Relaxed structures from a DFT study of P on Mg's site in MgO (Fm-3m)

They can include metastable forms and reference structures, such as a clean host or a free molecule. Learned potentials proposed many of the starting structures, and made any amorphous part.

A periodic cell (Mg38O39P, charge +3), relaxed in HSE06:
78
Lattice="-6.306 4.204 6.306 -6.306 -6.306 4.204 6.306 4.204 6.306" pbc="T T T"
O 0.001 -0.002 1.743
O -2.089 -2.091 2.082
Mg -2.124 -0.002 2.119
Mg -4.179 -4.184 4.2
O -4.231 -2.115 4.202
Mg -2.112 -2.104 4.186
Mg -4.192 0.012 4.199
O -2.072 -0.005 4.188
O -4.215 2.116 4.213
Mg -2.104 2.099 4.199
O 0.001 2.062 4.19
Mg 2.106 2.099 4.2
Mg 0.001 0.005 4.313
Mg -6.305 -4.197 6.323
O -4.215 -4.222 6.289
O -6.305 -2.149 6.273
Mg -4.192 -2.118 6.301
O -2.072 -2.101 6.314
Mg -6.305 -0.114 6.308
O -4.231 0.01 6.299
Mg -2.111 -0.002 6.316
O 0.002 -0.03 6.348
Mg -4.18 2.079 6.301
O -2.116 2.125 6.305
Mg 0.001 2.094 6.318
O 2.117 2.125 6.306
O -6.305 2.456 6.3
O -8.421 -2.108 8.428
Mg -6.304 -2.12 8.397
O -4.188 -2.108 8.428
Mg -2.124 -2.104 8.382
Mg -8.41 -0.002 8.402
O -6.305 0.008 8.366
Mg -4.2 -0.002 8.402
O -2.089 -0.015 8.419
Mg 0.001 0.021 8.395
Mg -6.305 2.078 8.412
O -4.214 2.113 8.388
Mg -2.104 2.1 8.405
O 0.002 2.091 8.441
Mg 2.106 2.1 8.405
Mg -4.18 4.201 8.424
O -2.116 4.206 8.379
Mg 0 4.219 8.409
O 2.117 4.206 8.379
O -10.866 -2.103 10.504
Mg -8.305 -2.104 10.506
O -6.306 -2.104 10.505
Mg -4.306 -2.104 10.505
O -1.748 -2.104 10.505
O 0.003 -0.36 10.506
O -8.421 -0.026 10.501
Mg -6.304 0.004 10.489
O -4.188 -0.026 10.502
Mg -2.123 0.02 10.506
O -6.305 2.129 10.46
Mg -4.193 2.1 10.492
O -2.073 2.089 10.508
Mg 0.001 2.212 10.499
O -4.231 4.199 10.493
Mg -2.111 4.216 10.505
O 0.001 4.247 10.534
O -2.089 6.32 10.518
Mg 0.001 6.295 10.483
Mg -6.305 2.094 12.495
Mg -8.41 -0.001 12.607
O -6.305 0.036 12.616
Mg -4.2 -0.001 12.608
O -2.089 -0.017 12.594
O -4.231 2.103 12.619
Mg -2.111 2.086 12.608
Mg -4.192 4.202 12.621
O -2.072 4.214 12.605
Mg -2.124 6.282 12.607
P -0.001 8.405 12.611
Mg -4.178 2.1 14.687
O -4.216 4.189 14.725
O -6.303 2.101 15.07

A periodic cell (Mg38O39P, charge +2, atomic moments summing to 0.8 μB), relaxed in HSE06:
78
Lattice="-6.306 4.204 6.306 -6.306 -6.306 4.204 6.306 4.204 6.306" pbc="T T T"
O -2.085 -2.102 2.081
Mg -2.082 -0.003 2.081
O 0.026 -0.025 2.126
Mg -4.209 -4.139 4.196
O -4.19 -2.093 4.2
Mg -2.103 -2.099 4.191
Mg -4.181 -0.009 4.19
O -2.093 -0.007 4.212
Mg 0.002 0.004 4.224
O -4.215 2.119 4.219
Mg -2.079 2.082 4.188
O 0.004 2.087 4.205
Mg 2.092 2.094 4.199
P -6.165 4.064 6.16
Mg -6.301 -4.233 6.282
O -4.199 -4.23 6.284
O -6.303 -2.136 6.297
Mg -4.199 -2.122 6.3
O -2.07 -2.116 6.329
Mg -6.303 -0.124 6.306
O -4.224 0.001 6.299
Mg -2.085 -0.021 6.31
O 0.005 -0.043 6.34
Mg -4.119 2.02 6.301
O -2.101 2.125 6.301
Mg 0.015 2.093 6.3
O 2.092 2.089 6.304
O -6.272 2.417 6.271
O -4.518 4.171 6.269
O 4.176 4.178 6.278
O -8.407 -2.109 8.426
Mg -6.291 -2.125 8.394
O -4.214 -2.11 8.391
Mg -2.172 -2.108 8.413
Mg -8.397 0.007 8.398
O -6.301 0.025 8.365
Mg -4.202 -0.004 8.409
O -2.085 -0.019 8.4
Mg 0.004 0.068 8.413
O -4.206 2.11 8.371
Mg -2.097 2.102 8.41
O 0.004 2.119 8.4
Mg 2.11 2.114 8.399
O -2.122 4.202 8.371
Mg 0.015 4.195 8.397
O 2.106 4.207 8.406
Mg -6.302 2.11 8.463
Mg -4.209 4.199 8.475
Mg 0.002 6.227 10.429
Mg -8.287 -2.101 10.506
O -6.284 -2.094 10.5
Mg -4.225 -2.101 10.506
O -8.429 -0.032 10.498
Mg -6.291 -0.004 10.489
O -4.199 0.002 10.496
Mg -2.082 -0.022 10.499
O 0.026 0.02 10.478
O -6.303 2.09 10.496
Mg -4.182 2.089 10.5
O -2.096 2.102 10.502
Mg 0.002 2.115 10.498
O -4.194 4.194 10.526
Mg -2.103 4.199 10.511
O 0.005 4.213 10.531
O -2.075 6.307 10.515
Mg -6.303 2.093 12.499
Mg -8.414 -0.009 12.602
O -6.302 0.02 12.613
Mg -4.185 -0.018 12.59
O -2.091 -0.013 12.598
O -4.219 2.092 12.618
Mg -2.086 2.079 12.589
Mg -4.199 4.199 12.611
O -2.065 4.222 12.609
Mg -2.17 6.311 12.607
Mg -4.118 2.099 14.633
O -4.205 4.176 14.718
O -6.273 2.068 15.024

A periodic cell (Mg38O39P, charge +1), relaxed in HSE06:
78
Lattice="-6.306 4.204 6.306 -6.306 -6.306 4.204 6.306 4.204 6.306" pbc="T T T"
Mg -2.049 -0.008 2.049
O -2.078 -2.099 2.076
O 0.031 -0.032 2.287
Mg -4.233 -4.128 4.189
O -4.172 -2.074 4.199
Mg -2.099 -2.093 4.199
Mg -4.167 -0.009 4.182
O -2.097 -0.01 4.231
O -4.182 2.09 4.186
Mg -2.069 2.07 4.178
O -0.002 2.101 4.221
Mg 2.074 2.095 4.202
Mg -0.001 0.001 4.262
P -6.106 4.007 6.106
O -6.209 2.304 6.21
O -4.401 4.112 6.21
Mg -6.299 -4.259 6.251
O -4.205 -4.232 6.279
O -6.306 -2.106 6.308
Mg -4.212 -2.114 6.301
O -2.078 -2.122 6.341
Mg -6.3 -0.073 6.31
O -4.213 -0.005 6.305
Mg -2.084 -0.032 6.321
Mg -4.104 2.008 6.288
O -2.093 2.111 6.305
Mg 0.004 2.099 6.305
O 2.07 2.076 6.307
O 4.022 4.173 6.271
O 0.003 -0.046 6.358
O -8.397 -2.107 8.411
Mg -6.302 -2.119 8.388
O -4.237 -2.109 8.378
Mg -2.185 -2.115 8.438
Mg -8.396 0.015 8.397
O -6.305 0.038 8.377
Mg -4.207 -0.004 8.418
O -2.082 -0.023 8.405
Mg 0.01 0.078 8.441
O -4.204 2.105 8.378
Mg -2.101 2.105 8.42
O -0.002 2.14 8.386
Mg 2.108 2.126 8.399
O -2.134 4.207 8.376
Mg 0.003 4.198 8.39
O 2.092 4.205 8.412
Mg -6.296 2.136 8.478
Mg -4.236 4.194 8.485
Mg 0.016 6.217 10.416
Mg -8.336 -2.103 10.501
O -6.308 -2.085 10.498
Mg -4.257 -2.097 10.507
O -8.437 -0.024 10.497
Mg -6.302 0.002 10.496
O -4.214 0.013 10.497
Mg -2.052 -0.049 10.496
O 0.032 0.184 10.473
O -6.308 2.075 10.53
Mg -4.186 2.088 10.513
O -2.113 2.12 10.502
Mg -0.002 2.153 10.504
O -4.186 4.197 10.548
Mg -2.113 4.206 10.517
O 0.001 4.215 10.522
O -2.085 6.306 10.509
Mg -8.426 -0.008 12.601
O -6.307 0.003 12.607
Mg -4.173 -0.029 12.58
O -2.081 -0.017 12.589
Mg -6.3 2.081 12.55
O -4.203 2.089 12.614
Mg -2.073 2.082 12.579
Mg -4.199 4.202 12.619
O -2.068 4.233 12.613
Mg -2.181 6.337 12.601
Mg -4.101 2.083 14.621
O -4.198 4.183 14.715
O -6.21 2.009 14.912

A periodic cell (Mg38O39P, charge +3), relaxed in DD-RSH-CAM:
78
Lattice="-6.306 4.204 6.306 -6.306 -6.306 4.204 6.306 4.204 6.306" pbc="T T T"
O 0 0 1.725
O -2.093 -2.09 2.082
Mg -2.123 -0.002 2.117
Mg -4.181 -4.187 4.199
O -4.235 -2.115 4.204
Mg -2.113 -2.102 4.182
Mg -4.192 0.016 4.202
O -2.07 -0.005 4.189
O -4.21 2.115 4.212
Mg -2.103 2.098 4.2
O 0.001 2.06 4.189
Mg 2.106 2.098 4.2
Mg 0.001 0.008 4.328
Mg -6.305 -4.201 6.32
O -4.211 -4.221 6.288
O -6.305 -2.151 6.274
Mg -4.191 -2.122 6.3
O -2.069 -2.101 6.314
Mg -6.306 -0.129 6.311
O -4.235 0.01 6.299
Mg -2.113 -0.004 6.321
O 0 -0.031 6.349
Mg -4.182 2.082 6.301
O -2.114 2.126 6.306
Mg 0 2.091 6.323
O 2.115 2.125 6.306
O -6.306 2.47 6.303
O -4.565 4.202 6.302
O 0.002 4.202 6.302
Mg 1.985 4.202 6.302
O 4.572 4.201 6.303
O -8.419 -2.108 8.429
Mg -6.305 -2.123 8.395
O -4.191 -2.108 8.43
Mg -2.122 -2.104 8.386
Mg -8.409 -0.002 8.401
O -6.305 0.01 8.363
Mg -4.2 -0.001 8.401
O -2.092 -0.016 8.419
Mg 0.002 0.015 8.4
Mg -6.305 2.083 8.407
O -4.212 2.114 8.387
Mg -2.104 2.1 8.406
O 0.001 2.088 8.445
Mg 2.105 2.1 8.407
Mg -4.182 4.203 8.422
O -2.114 4.206 8.378
Mg 0 4.222 8.413
O 2.115 4.206 8.379
Mg -8.288 -2.104 10.506
O 0.001 -0.369 10.506
O -8.419 -0.027 10.501
Mg -6.305 0.008 10.485
O -4.191 -0.028 10.501
Mg -2.122 0.016 10.505
O -6.305 2.129 10.457
Mg -4.191 2.102 10.486
O -2.069 2.088 10.509
Mg 0.001 2.229 10.497
O -4.235 4.199 10.494
Mg -2.114 4.22 10.508
O 0 4.25 10.534
O -2.092 6.319 10.519
Mg 0.002 6.3 10.488
Mg -6.305 2.09 12.477
Mg -8.409 0 12.607
O -6.304 0.038 12.619
Mg -4.2 0 12.607
O -2.093 -0.017 12.594
O -4.234 2.103 12.618
Mg -2.113 2.082 12.606
Mg -4.191 4.2 12.626
O -2.071 4.213 12.604
Mg -2.123 6.285 12.607
Mg -4.181 2.1 14.691
O -4.21 4.188 14.725
O -6.305 2.098 15.074
P -6.302 2.102 16.807

A periodic cell (Mg38O39P, charge +2, atomic moments summing to 0.8 μB), relaxed in DD-RSH-CAM:
78
Lattice="-6.306 4.204 6.306 -6.306 -6.306 4.204 6.306 4.204 6.306" pbc="T T T"
O -2.088 -2.1 2.078
Mg -2.075 -0.004 2.071
O 0.025 -0.024 2.158
Mg -4.214 -4.126 4.195
O -4.188 -2.087 4.203
Mg -2.106 -2.096 4.187
Mg -4.178 -0.011 4.191
O -2.096 -0.007 4.22
Mg -0.001 0.008 4.221
O -4.213 2.121 4.223
Mg -2.074 2.078 4.188
O 0.005 2.086 4.21
Mg 2.088 2.091 4.199
P -6.125 4.027 6.12
Mg -6.301 -4.242 6.272
O -4.197 -4.229 6.283
O -6.304 -2.137 6.301
Mg -4.199 -2.124 6.301
O -2.064 -2.118 6.332
Mg -6.304 -0.146 6.311
O -4.227 0.003 6.301
Mg -2.08 -0.03 6.315
O 0.005 -0.046 6.339
Mg -4.105 2.008 6.303
O -2.1 2.127 6.303
Mg 0.016 2.09 6.3
O 2.083 2.085 6.305
O -6.269 2.432 6.271
O -4.528 4.175 6.269
O 4.14 4.176 6.272
O -8.405 -2.11 8.427
Mg -6.29 -2.133 8.392
O -4.224 -2.112 8.387
Mg -2.189 -2.109 8.42
Mg -8.395 0.012 8.397
O -6.302 0.031 8.362
Mg -4.206 -0.003 8.409
O -2.089 -0.017 8.399
Mg 0.003 0.08 8.418
O -4.203 2.112 8.37
Mg -2.097 2.106 8.413
O 0.005 2.122 8.396
Mg 2.111 2.119 8.399
O -2.119 4.204 8.371
Mg 0.018 4.191 8.397
O 2.1 4.209 8.41
Mg -6.303 2.122 8.474
Mg -4.216 4.201 8.49
Mg 0.001 6.215 10.419
Mg -8.262 -2.099 10.507
O -6.28 -2.091 10.5
Mg -4.227 -2.098 10.507
O -8.426 -0.033 10.498
Mg -6.288 -0.001 10.487
O -4.205 0.005 10.493
Mg -2.076 -0.031 10.497
O 0.026 0.053 10.475
O -6.305 2.085 10.496
Mg -4.176 2.088 10.501
O -2.096 2.108 10.504
Mg 0 2.114 10.498
O -4.192 4.191 10.533
Mg -2.105 4.201 10.519
O 0.004 4.214 10.534
O -2.076 6.307 10.514
Mg -6.304 2.091 12.477
Mg -8.418 -0.009 12.6
O -6.302 0.022 12.618
Mg -4.184 -0.02 12.585
O -2.097 -0.014 12.598
O -4.221 2.092 12.62
Mg -2.082 2.072 12.583
Mg -4.201 4.199 12.612
O -2.06 4.223 12.612
Mg -2.188 6.319 12.606
Mg -4.103 2.1 14.622
O -4.201 4.172 14.718
O -6.272 2.066 15.035

A periodic cell (Mg38O39P, charge +1), relaxed in DD-RSH-CAM:
78
Lattice="-6.306 4.204 6.306 -6.306 -6.306 4.204 6.306 4.204 6.306" pbc="T T T"
Mg -2.043 -0.009 2.041
O -2.081 -2.094 2.072
O 0.034 -0.031 2.307
Mg -4.234 -4.111 4.186
O -4.167 -2.067 4.201
Mg -2.1 -2.087 4.199
Mg -4.163 -0.009 4.182
O -2.099 -0.011 4.243
O -4.175 2.086 4.184
Mg -2.064 2.065 4.178
O -0.002 2.104 4.229
Mg 2.067 2.093 4.205
Mg -0.005 0.005 4.262
P -6.069 3.972 6.071
Mg -6.295 -4.262 6.243
O -6.193 2.313 6.201
O -4.407 4.099 6.193
O -4.205 -4.232 6.278
O -6.306 -2.099 6.31
Mg -4.213 -2.112 6.3
O -2.073 -2.124 6.346
Mg -6.301 -0.084 6.314
O -4.215 -0.003 6.309
Mg -2.082 -0.039 6.327
Mg -4.093 1.999 6.288
O -2.092 2.111 6.31
Mg 0.001 2.097 6.306
O 2.059 2.072 6.308
O 3.999 4.173 6.27
O 0.002 -0.05 6.355
O -8.395 -2.107 8.408
Mg -6.305 -2.125 8.383
O -4.249 -2.109 8.371
Mg -2.205 -2.118 8.444
Mg -8.395 0.021 8.395
O -6.308 0.043 8.376
Mg -4.213 -0.001 8.421
O -2.085 -0.023 8.407
Mg 0.011 0.093 8.443
O -4.202 2.108 8.381
Mg -2.103 2.112 8.424
O -0.006 2.146 8.378
Mg 2.106 2.133 8.398
O -2.132 4.209 8.376
Mg 0.005 4.197 8.391
O 2.083 4.206 8.415
Mg -6.296 2.143 8.494
Mg -4.239 4.195 8.502
Mg 0.018 6.205 10.41
Mg -8.319 -2.102 10.5
O -6.308 -2.083 10.498
Mg -4.261 -2.093 10.508
Mg -2.048 -0.055 10.493
O -8.435 -0.024 10.496
Mg -6.302 0.005 10.497
O -4.225 0.017 10.496
O 0.037 0.206 10.47
O -6.31 2.07 10.536
Mg -4.18 2.087 10.518
O -2.112 2.13 10.504
Mg -0.003 2.155 10.501
Mg -2.118 4.21 10.525
O -0.002 4.213 10.523
O -2.09 6.306 10.51
O -4.185 4.197 10.555
Mg -6.301 2.076 12.538
Mg -8.43 -0.008 12.6
O -6.309 0.001 12.612
Mg -4.17 -0.034 12.577
O -2.079 -0.021 12.585
O -4.204 2.089 12.614
Mg -2.069 2.078 12.573
Mg -4.201 4.202 12.62
O -2.065 4.236 12.616
Mg -2.201 6.344 12.599
Mg -4.089 2.08 14.611
O -4.196 4.183 14.714
O -6.193 1.989 14.919

A periodic cell (Mg38O39P, charge +2, atomic moments summing to 0.8 μB), relaxed in r2SCAN:
78
Lattice="-6.306 4.204 6.306 -6.306 -6.306 4.204 6.306 4.204 6.306" pbc="T T T"
O -2.107 -2.08 2.078
O -0.028 0.033 2.135
Mg -2.099 0.008 2.168
Mg -4.133 -4.209 4.198
O -4.237 -2.123 4.191
Mg -2.108 -2.097 4.185
Mg -4.2 0.016 4.207
O -2.113 0.003 4.215
Mg -0.002 0.011 4.221
O -4.222 2.125 4.202
Mg -2.111 2.109 4.215
O -0.004 2.108 4.223
Mg 2.098 2.099 4.205
O -4.221 -4.195 6.29
O -6.31 -2.133 6.263
Mg -4.218 -2.106 6.285
O -2.081 -2.096 6.309
Mg -6.308 -0.022 6.31
O -4.213 -0.008 6.3
Mg -2.124 0.013 6.298
O -0.003 -0.022 6.316
O -6.334 2.067 6.279
Mg -4.225 2.123 6.301
O -2.106 2.103 6.309
Mg -0.016 2.111 6.298
O 2.119 2.136 6.306
Mg -6.31 -4.208 6.375
Mg -2.184 -2.097 8.331
Mg -0.002 0.078 8.333
O -8.395 -2.1 8.396
Mg -6.321 -2.098 8.399
O -4.205 -2.097 8.429
Mg -8.399 0.005 8.399
O -6.31 -0.004 8.392
Mg -4.226 0.016 8.389
O -2.09 -0.013 8.423
Mg -6.312 2.125 8.377
O -4.216 2.115 8.394
Mg -2.123 2.124 8.39
O -0.004 2.101 8.426
Mg 2.111 2.113 8.401
Mg -4.224 4.214 8.386
O -2.106 4.218 8.409
Mg -0.016 4.224 8.406
O 2.119 4.216 8.377
P -0.151 -1.949 10.362
O -10.474 -2.072 10.483
Mg -8.389 -2.099 10.511
O -6.332 -2.093 10.518
Mg -4.327 -2.098 10.511
O -1.81 -2.068 10.481
O -0.03 -0.29 10.479
O -8.395 0.016 10.502
Mg -6.32 0.014 10.485
O -4.205 -0.017 10.504
Mg -2.185 0.076 10.506
O -6.309 2.111 10.476
Mg -4.219 2.125 10.484
O -2.086 2.094 10.501
Mg -0.002 2.217 10.499
O -4.21 4.212 10.51
Mg -2.124 4.214 10.497
O -0.002 4.218 10.498
O -2.1 6.341 10.516
Mg -0.004 6.252 10.518
Mg -6.308 2.1 12.486
Mg -8.411 -0.001 12.607
O -6.31 0.04 12.633
Mg -4.214 0.009 12.619
O -2.101 -0.002 12.584
O -4.24 2.104 12.627
Mg -2.108 2.103 12.608
Mg -4.2 4.201 12.608
O -2.109 4.187 12.601
Mg -2.098 6.239 12.608
Mg -4.134 2.109 14.719
O -4.231 4.203 14.715
O -6.337 2.135 15.009
